Crystal record: AgInSn2 (P4/mmm)

The starting structure is a calculated one from the Alexandria database (agm001127112).

Structure relaxed by r2SCAN in our DFT code. Also run on that structure: RPA@r2SCAN (VASP). Relaxed separately: the hybrid HSE06 (our DFT code) and PBEsol (our DFT code).

Computing times, on virtual CPUs of a shared Intel Xeon server
Method | k-points | One run
r2SCAN (our DFT code) | 11×11×4 | 58 s on 1 CPU
r2SCAN (VASP) | 11×11×4 | not given
PBEsol (our DFT code) | 11×11×4 | 42 s on 1 CPU
SCAN+rVV10 (VASP) | 11×11×4 | not given
r2SCAN+SOC (our DFT code) | 11×11×4 | 1.9 min on 1 CPU
HSE06 (our DFT code) | 9×9×3 | 80 s on 2 CPUs
RPA@r2SCAN (VASP) | n/a | not given
One run is the wall time to compute the 4-atom cell from scratch, at fixed geometry with those k-points, plus any analysis of its bands, orbitals and charges, which differs between methods. The RPA's time for a cell covers about twenty starts of its program, on the primitive cell and several k-meshes, which count as one run.

The RPA's numerical error is about 5 meV per atom in a crystal with a clear gap and 15 in one without, or at times three times that, so it doesn't resolve smaller differences. The Fermi velocity is from interpolated bands, which at times puts it 10 to 20% too low. HSE06 tends to make a metal's bands too wide and its moments too large, so a GGA is often nearer to measurement. The density of states is a broadened average over interpolated bands, and can be 20% or more from the value at the Fermi level itself.

data_AgInSn2
_symmetry_space_group_name_H-M 'P4/mmm'
_symmetry_Int_Tables_number 123
_cell_length_a 3.303
_cell_length_b 3.303
_cell_length_c 8.928
_cell_angle_alpha 90
_cell_angle_beta 90
_cell_angle_gamma 90
loop_
_atom_site_label
_atom_site_fract_x
_atom_site_fract_y
_atom_site_fract_z
Ag1 0 0 0
In1 0 0 0.5
Sn1 0.5 0.5 0.2208

Property | r2SCAN | HSE06 | PBEsol | RPA@r2SCAN
Formation energy (eV/atom) | 0.128 | 0.078 | −0.001 | 0.075
Volume per atom (Å³) | 24.35 | 24.69 | 23.57 | n/a
Bulk modulus (GPa) | n/a | 49 | 56 | n/a
Density of states at E_F (states/eV per atom) | 0.40 | 0.32 | 0.39 | n/a
Shear modulus (GPa) | n/a | 11 | n/a | n/a
Debye temperature from elasticity (K) | n/a | 138 | n/a | n/a
Highest phonon at Γ (cm⁻¹) | n/a | 104 | 112 | n/a
Mean Fermi velocity (10⁵ m/s) | 9.7 | 10.5 | 9.6 | n/a

It has no band gap in r2SCAN. It has none in HSE06 either. BLYP in the program VASP disagrees on the volume per atom, giving 28.01 Å³.

At 0 K, PBEsol finds no imaginary vibration at the zone centre, though the machine-learned potential PET-MAD-S 1.6 finds a vibration that is very soft or unstable. In r2SCAN it is unstable against its elements.